Relaxed structures: C18H10Cl2O2Se2

Hydrostatic pressure was applied to C18H10Cl2O2Se2. The atoms and the lattice relaxed at each pressure.

C18H10Cl2O2Se2 (P-1), at 1 GPa, relaxed in r2SCAN+D3(BJ) (our DFT code):
{"group": "P-1", "cell": {"a": 3.753, "b": 8.66, "c": 11.154, "alpha": 94.96, "beta": 90.36, "gamma": 91.31}, "sites": [["C", "2i", 0.0877, 0.0269, 0.0508], ["C", "2i", 0.1726, 0.1937, 0.0798], ["C", "2i", 0.3135, 0.761, 0.5831], ["C", "2i", 0.3587, 0.6258, 0.6396], ["C", "2i", 0.3622, 0.2222, 0.1946], ["C", "2i", 0.4143, 0.0882, 0.2539], ["C", "2i", 0.4177, 0.9064, 0.6352], ["C", "2i", 0.4566, 0.5112, 0.1829], ["C", "2i", 0.4838, 0.3678, 0.2468], ["Cl", "2i", 0.1218, 0.7481, 0.4405], ["H", "2i", 0.1813, 0.5363, 0.1615], ["H", "2i", 0.2658, 0.516, 0.5958], ["H", "2i", 0.3664, 0.0096, 0.5908], ["H", "2i", 0.4058, 0.5018, 0.9031], ["H", "2i", 0.4244, 0.3902, 0.7629], ["O", "2i", 0.0802, 0.2904, 0.0121], ["Se", "2i", 0.2384, 0.9009, 0.1682]]}

C18H10Cl2O2Se2 (P-1), at 1 GPa, relaxed in rVV10 (our DFT code):
{"group": "P-1", "cell": {"a": 3.76, "b": 8.665, "c": 11.187, "alpha": 94.84, "beta": 90.47, "gamma": 91.19}, "sites": [["C", "2i", 0.0883, 0.027, 0.0509], ["C", "2i", 0.1736, 0.1938, 0.0803], ["C", "2i", 0.3103, 0.7603, 0.5812], ["C", "2i", 0.3556, 0.6247, 0.6383], ["C", "2i", 0.3638, 0.2224, 0.1955], ["C", "2i", 0.4145, 0.9064, 0.6333], ["C", "2i", 0.4163, 0.0879, 0.2555], ["C", "2i", 0.4627, 0.5128, 0.1826], ["C", "2i", 0.4867, 0.3688, 0.2474], ["Cl", "2i", 0.1163, 0.7475, 0.4375], ["H", "2i", 0.1874, 0.5383, 0.1591], ["H", "2i", 0.2622, 0.5141, 0.5949], ["H", "2i", 0.3624, 0.0103, 0.5886], ["H", "2i", 0.394, 0.5002, 0.9028], ["H", "2i", 0.4203, 0.3878, 0.7626], ["O", "2i", 0.0802, 0.2921, 0.0119], ["Se", "2i", 0.2392, 0.8979, 0.1691]]}

C18H10Cl2O2Se2 (P-1), at 1 GPa, relaxed in HSE06+D3 (VASP):
{"group": "P-1", "cell": {"a": 3.837, "b": 8.724, "c": 11.204, "alpha": 94.86, "beta": 91.94, "gamma": 91.42}, "sites": [["C", "2i", 0.0873, 0.0267, 0.0508], ["C", "2i", 0.172, 0.1924, 0.079], ["C", "2i", 0.3093, 0.7603, 0.5835], ["C", "2i", 0.3557, 0.627, 0.6407], ["C", "2i", 0.3626, 0.2221, 0.1941], ["C", "2i", 0.4153, 0.0896, 0.2535], ["C", "2i", 0.4155, 0.9043, 0.6354], ["C", "2i", 0.4545, 0.5091, 0.1824], ["C", "2i", 0.4843, 0.3665, 0.2458], ["Cl", "2i", 0.1151, 0.747, 0.4423], ["H", "2i", 0.1847, 0.5322, 0.1583], ["H", "2i", 0.262, 0.5177, 0.5972], ["H", "2i", 0.3653, 0.0066, 0.5904], ["H", "2i", 0.4084, 0.5018, 0.9015], ["H", "2i", 0.4326, 0.3924, 0.7621], ["O", "2i", 0.079, 0.2871, 0.0102], ["Se", "2i", 0.2395, 0.9038, 0.1692]]}

C18H10Cl2O2Se2 (P-1), at 2 GPa, relaxed in r2SCAN+D3(BJ) (our DFT code):
{"group": "P-1", "cell": {"a": 3.669, "b": 8.56, "c": 11.065, "alpha": 84.99, "beta": 89.87, "gamma": 89.11}, "sites": [["C", "2i", 0.0884, 0.973, 0.0511], ["C", "2i", 0.1729, 0.8046, 0.0803], ["C", "2i", 0.3134, 0.2403, 0.5801], ["C", "2i", 0.358, 0.377, 0.6369], ["C", "2i", 0.3632, 0.7763, 0.1959], ["C", "2i", 0.4146, 0.9119, 0.2556], ["C", "2i", 0.4164, 0.0934, 0.6327], ["C", "2i", 0.4631, 0.4852, 0.1829], ["C", "2i", 0.4861, 0.6294, 0.2482], ["Cl", "2i", 0.1231, 0.2528, 0.4362], ["H", "2i", 0.1827, 0.4573, 0.1624], ["H", "2i", 0.2645, 0.4879, 0.5929], ["H", "2i", 0.3626, 0.9889, 0.5883], ["H", "2i", 0.3977, 0.4989, 0.9043], ["H", "2i", 0.4113, 0.6139, 0.7638], ["O", "2i", 0.0791, 0.7066, 0.0121], ["Se", "2i", 0.2389, 0.1007, 0.1692]]}

C18H10Cl2O2Se2 (P-1), at 2 GPa, relaxed in rVV10 (our DFT code):
{"group": "P-1", "cell": {"a": 3.682, "b": 8.579, "c": 11.106, "alpha": 94.87, "beta": 90.03, "gamma": 90.84}, "sites": [["C", "2i", 0.089, 0.0271, 0.0511], ["C", "2i", 0.1735, 0.1952, 0.0808], ["C", "2i", 0.3096, 0.7594, 0.5786], ["C", "2i", 0.355, 0.6225, 0.636], ["C", "2i", 0.3644, 0.2236, 0.1967], ["C", "2i", 0.4127, 0.9068, 0.6312], ["C", "2i", 0.4169, 0.0877, 0.257], ["C", "2i", 0.4671, 0.5156, 0.1828], ["C", "2i", 0.4882, 0.371, 0.2488], ["Cl", "2i", 0.1168, 0.747, 0.4339], ["H", "2i", 0.1865, 0.5435, 0.1604], ["H", "2i", 0.2613, 0.511, 0.5922], ["H", "2i", 0.3579, 0.0118, 0.5866], ["H", "2i", 0.3886, 0.4997, 0.9038], ["H", "2i", 0.4099, 0.3845, 0.7631], ["O", "2i", 0.0787, 0.2946, 0.012], ["Se", "2i", 0.2404, 0.8963, 0.1698]]}

C18H10Cl2O2Se2 (P-1), at 2 GPa, relaxed in HSE06+D3 (VASP):
{"group": "P-1", "cell": {"a": 3.733, "b": 8.615, "c": 11.096, "alpha": 94.85, "beta": 91.37, "gamma": 90.92}, "sites": [["C", "2i", 0.0883, 0.0268, 0.0512], ["C", "2i", 0.1725, 0.1941, 0.0794], ["C", "2i", 0.3078, 0.7593, 0.5801], ["C", "2i", 0.3541, 0.6242, 0.6378], ["C", "2i", 0.3644, 0.2235, 0.1954], ["C", "2i", 0.4126, 0.9048, 0.6326], ["C", "2i", 0.417, 0.0893, 0.2554], ["C", "2i", 0.461, 0.5129, 0.1824], ["C", "2i", 0.4872, 0.3693, 0.2474], ["Cl", "2i", 0.1153, 0.7465, 0.4374], ["H", "2i", 0.1847, 0.5389, 0.1593], ["H", "2i", 0.26, 0.5139, 0.5941], ["H", "2i", 0.3598, 0.0085, 0.5874], ["H", "2i", 0.3998, 0.5009, 0.903], ["H", "2i", 0.4191, 0.3881, 0.763], ["O", "2i", 0.0775, 0.2902, 0.0101], ["Se", "2i", 0.2412, 0.9018, 0.1703]]}

C18H10Cl2O2Se2 (P-1), at 4 GPa, relaxed in r2SCAN+D3(BJ) (our DFT code):
{"group": "P-1", "cell": {"a": 3.555, "b": 8.425, "c": 10.933, "alpha": 84.95, "beta": 89.12, "gamma": 89.55}, "sites": [["C", "2i", 0.0895, 0.9728, 0.0515], ["C", "2i", 0.1734, 0.8024, 0.0809], ["C", "2i", 0.3125, 0.2417, 0.5762], ["C", "2i", 0.3567, 0.3806, 0.6333], ["C", "2i", 0.3645, 0.7745, 0.1976], ["C", "2i", 0.4138, 0.0928, 0.6296], ["C", "2i", 0.4152, 0.9123, 0.2578], ["C", "2i", 0.4717, 0.4809, 0.183], ["C", "2i", 0.4893, 0.6259, 0.2503], ["Cl", "2i", 0.1243, 0.2534, 0.4307], ["H", "2i", 0.184, 0.4498, 0.1633], ["H", "2i", 0.2621, 0.4928, 0.5888], ["H", "2i", 0.3559, 0.9865, 0.5853], ["H", "2i", 0.386, 0.4996, 0.9059], ["H", "2i", 0.3945, 0.6191, 0.7648], ["O", "2i", 0.0777, 0.7026, 0.0121], ["Se", "2i", 0.2395, 0.1032, 0.1703]]}

C18H10Cl2O2Se2 (P-1), at 4 GPa, relaxed in rVV10 (our DFT code):
{"group": "P-1", "cell": {"a": 3.57, "b": 8.455, "c": 10.988, "alpha": 84.98, "beta": 89.36, "gamma": 89.7}, "sites": [["C", "2i", 0.0901, 0.9727, 0.0515], ["C", "2i", 0.174, 0.8028, 0.0814], ["C", "2i", 0.3094, 0.242, 0.5748], ["C", "2i", 0.354, 0.3809, 0.6325], ["C", "2i", 0.3657, 0.7747, 0.1983], ["C", "2i", 0.4108, 0.0928, 0.6282], ["C", "2i", 0.4171, 0.9126, 0.259], ["C", "2i", 0.4765, 0.4808, 0.1828], ["C", "2i", 0.4915, 0.6258, 0.2508], ["Cl", "2i", 0.1188, 0.2538, 0.4286], ["H", "2i", 0.189, 0.4492, 0.1613], ["H", "2i", 0.259, 0.4936, 0.5883], ["H", "2i", 0.3519, 0.9861, 0.5839], ["H", "2i", 0.3769, 0.4996, 0.9055], ["H", "2i", 0.3911, 0.6197, 0.7644], ["O", "2i", 0.0775, 0.7019, 0.0119], ["Se", "2i", 0.241, 0.1058, 0.1707]]}

C18H10Cl2O2Se2 (P-1), at 4 GPa, relaxed in HSE06+D3 (VASP):
{"group": "P-1", "cell": {"a": 3.596, "b": 8.459, "c": 10.952, "alpha": 94.87, "beta": 90.36, "gamma": 90.39}, "sites": [["C", "2i", 0.0896, 0.0268, 0.0515], ["C", "2i", 0.1736, 0.1965, 0.08], ["C", "2i", 0.307, 0.7582, 0.576], ["C", "2i", 0.3527, 0.6205, 0.6342], ["C", "2i", 0.3665, 0.2254, 0.197], ["C", "2i", 0.4098, 0.906, 0.6294], ["C", "2i", 0.4184, 0.0885, 0.2576], ["C", "2i", 0.4708, 0.5179, 0.1825], ["C", "2i", 0.4911, 0.3731, 0.2494], ["Cl", "2i", 0.1179, 0.7462, 0.4317], ["H", "2i", 0.1858, 0.5482, 0.161], ["H", "2i", 0.2577, 0.5086, 0.59], ["H", "2i", 0.3533, 0.0117, 0.5843], ["H", "2i", 0.3875, 0.4997, 0.9051], ["H", "2i", 0.3988, 0.3823, 0.7643], ["O", "2i", 0.0766, 0.2948, 0.01], ["Se", "2i", 0.2424, 0.8987, 0.1714]]}
